Relaxed structures: Ti2WTa2C5

One point defect at a time was put into Ti2WTa2C5: C vacancy (next to 3 Ti and 3 W); Ti-on-W antisite. The perfect cell has 40 atoms. Its lattice was held, and the atoms relaxed.

A neutral C vacancy (next to 3 Ti and 3 W) in Ti2WTa2C5 (R3m), 40-atom cell, relaxed in r2SCAN:
{"group": "R3m", "cell": {"a": 6.211, "c": 37.993}, "sites": [["C", "3a", 0, 0, 0.1016], ["C", "3a", 0, 0, 0.2997], ["C", "3a", 0, 0, 0.7017], ["C", "3a", 0, 0, 0.8979], ["C", "9b", 0.0005, 0.5002, 0.7015], ["C", "9b", 0.0026, 0.5013, 0.1011], ["C", "9b", 0.1668, 0.3336, 0.6332], ["C", "9b", 0.1673, 0.3346, 0.8327], ["C", "9b", 0.1675, 0.335, 0.231], ["Ta", "3a", 0, 0, 0.0008], ["Ta", "3a", 0, 0, 0.5994], ["Ta", "9b", 0.0001, 0.5, 0.0019], ["Ta", "9b", 0.1692, 0.3385, 0.932], ["Ti", "3a", 0, 0, 0.4027], ["Ti", "3a", 0, 0, 0.8004], ["Ti", "9b", 0.0031, 0.5015, 0.4009], ["Ti", "9b", 0.0121, 0.5061, 0.7986], ["W", "3a", 0, 0, 0.197], ["W", "9b", 0.1712, 0.3423, 0.5336]]}

A neutral C vacancy (next to 3 Ti and 3 W) in Ti2WTa2C5 (R3m), 40-atom cell, relaxed in PBEsol:
{"group": "R3m", "cell": {"a": 6.176, "c": 37.756}, "sites": [["C", "3a", 0, 0, 0.2021], ["C", "3a", 0, 0, 0.3977], ["C", "3a", 0, 0, 0.6015], ["C", "3a", 0, 0, 0.7999], ["C", "9b", 0.0005, 0.5002, 0.2019], ["C", "9b", 0.0023, 0.5012, 0.6011], ["C", "9b", 0.1667, 0.3334, 0.1333], ["C", "9b", 0.1672, 0.3343, 0.3324], ["C", "9b", 0.1673, 0.3346, 0.7308], ["Ta", "3a", 0, 0, 0.0992], ["Ta", "3a", 0, 0, 0.5011], ["Ta", "9b", 0.1667, 0.3335, 0.8354], ["Ta", "9b", 0.1689, 0.3378, 0.4321], ["Ti", "3a", 0, 0, 0.3002], ["Ti", "3a", 0, 0, 0.9026], ["Ti", "9b", 0.0029, 0.5015, 0.9011], ["Ti", "9b", 0.0118, 0.5059, 0.2985], ["W", "3a", 0, 0, 0.697], ["W", "9b", 0.1709, 0.3419, 0.0333]]}

A neutral Ti-on-W antisite in Ti2WTa2C5 (R3m), 40-atom cell, relaxed in r2SCAN:
{"group": "R3m", "cell": {"a": 6.211, "c": 37.993}, "sites": [["C", "3a", 0, 0, 0.1007], ["C", "3a", 0, 0, 0.3004], ["C", "3a", 0, 0, 0.4975], ["C", "3a", 0, 0, 0.7013], ["C", "3a", 0, 0, 0.898], ["C", "9b", 0.0004, 0.5002, 0.7015], ["C", "9b", 0.0024, 0.5012, 0.5002], ["C", "9b", 0.004, 0.502, 0.8985], ["C", "9b", 0.1672, 0.3345, 0.434], ["C", "9b", 0.1672, 0.3345, 0.6331], ["Ta", "3a", 0, 0, 0.0011], ["Ta", "3a", 0, 0, 0.5991], ["Ta", "9b", 0.0011, 0.5005, 0.0012], ["Ta", "9b", 0.1695, 0.3389, 0.9318], ["Ti", "3a", 0, 0, 0.1984], ["Ti", "3a", 0, 0, 0.4013], ["Ti", "3a", 0, 0, 0.8003], ["Ti", "9b", 0.0002, 0.5001, 0.4015], ["Ti", "9b", 0.1671, 0.3341, 0.1331], ["W", "9b", 0.0182, 0.5091, 0.1991]]}

A neutral Ti-on-W antisite in Ti2WTa2C5 (R3m), 40-atom cell, relaxed in PBEsol:
{"group": "R3m", "cell": {"a": 6.176, "c": 37.756}, "sites": [["C", "3a", 0, 0, 0.1007], ["C", "3a", 0, 0, 0.3006], ["C", "3a", 0, 0, 0.4975], ["C", "3a", 0, 0, 0.7017], ["C", "3a", 0, 0, 0.8977], ["C", "9b", 0.0004, 0.5002, 0.7019], ["C", "9b", 0.002, 0.501, 0.4999], ["C", "9b", 0.0035, 0.5018, 0.8982], ["C", "9b", 0.1672, 0.3344, 0.6332], ["C", "9b", 0.1672, 0.3344, 0.434], ["Ta", "3a", 0, 0, 0.0013], ["Ta", "3a", 0, 0, 0.5991], ["Ta", "9b", 0.0011, 0.5006, 0.0013], ["Ta", "9b", 0.1695, 0.3389, 0.9319], ["Ti", "3a", 0, 0, 0.1985], ["Ti", "3a", 0, 0, 0.4015], ["Ti", "3a", 0, 0, 0.8], ["Ti", "9b", 0.0001, 0.5001, 0.4016], ["Ti", "9b", 0.1669, 0.3338, 0.1331], ["W", "9b", 0.0144, 0.5072, 0.1987]]}
